MgZnHfSiO6 (R3)

MgZnHfSiO6 was built from Zn2GeSiO6 (R3; itself made from ZnGeO3 by substitution) by replacing 50% of the Zn by Mg in an ordered pattern, then replacing Ge by Hf.

Structure relaxed by PBE in the program VASP. Also run on that structure: G0W0@PBE (VASP) and r2SCAN (GPAW). Relaxed separately: the machine-learned potential MACE-MPA-0.

Computing times, on virtual CPUs of a shared server
Method | k-points | One run
PBE (VASP) | 6×6×6 | not given
r2SCAN (GPAW) | 6×6×6 | 6.2 min on 6 CPUs
PBE0@PBE (GPAW) | 3×3×3 | 2.1 min on 2 CPUs
G0W0@PBE (VASP) | 3×3×3 | not given
MACE-MPA-0 | n/a | under 1 s on 1 CPU
One run is the wall time to compute the 10-atom cell from scratch, at fixed geometry with those k-points, plus any analysis of its bands, orbitals and charges, which differs between methods.

The G0W0@PBE k-mesh misses a band edge, which was reached by a step of 0.10 eV along the PBE bands. In PBE, the valence edge lies off the points of symmetry and was only roughly located, which at times puts the hole mass 10% or more off.

Property | Method and value
Band gap (eV) | PBE gives 3.91, G0W0@PBE gives 5.78, r2SCAN gives 4.60
Formation energy (eV/atom) | PBE gives −2.617, MACE-MPA-0 gives −2.760
Volume per atom (Å³) | PBE gives 10.29, MACE-MPA-0 gives 10.31
Bulk modulus (GPa) | MACE-MPA-0 gives 147
Harmonic-mean electron mass (m_e) | PBE gives 0.406
Harmonic-mean hole mass (m_e) | PBE gives 1.46

In PBE the gap is indirect; the valence edge is mainly O p; the conduction edge is mainly O s and Zn s.

At 0 K, MACE-MPA-0 finds no imaginary vibration in a supercell of 80 atoms.

data_MgZnHfSiO6
_symmetry_space_group_name_H-M 'R3'
_symmetry_Int_Tables_number 146
_cell_length_a 5.094
_cell_length_b 5.094
_cell_length_c 13.732
_cell_angle_alpha 90
_cell_angle_beta 90
_cell_angle_gamma 120
loop_
_atom_site_label
_atom_site_fract_x
_atom_site_fract_y
_atom_site_fract_z
O1 0.0194 0.293 0.2388
O2 0.3234 0.2769 0.0858
Si1 0 0 0.1542
Mg1 0 0 0.6441
Zn1 0 0 0.3704
Hf1 0 0 0.8577

Hf has 6 O at 2.02 to 2.17 Å; Mg has 6 O at 2.03 to 2.20 Å; Zn has 6 O at 2.07 to 2.31 Å.